Relaxed structures: HfZrTiN3

In HfZrTiN3, every Zr atom was replaced by V or Cr. Each began in the structure of HfZrTiN3, and the atoms and the lattice relaxed within its symmetry.

HfVTiN3 (P3m1), held on the lattice of HfZrTiN3, relaxed in PBEsol (VASP):
{"group": "P3m1", "cell": {"a": 3.136, "c": 7.639}, "sites": [["Hf", "1c", "2/3", "1/3", 0.3282], ["N", "1a", 0, 0, 0.5059], ["N", "1b", "1/3", "2/3", 0.1566], ["N", "1c", "2/3", "1/3", 0.8373], ["Ti", "1b", "1/3", "2/3", 0.6829], ["V", "1a", 0, 0, 0.989]]}
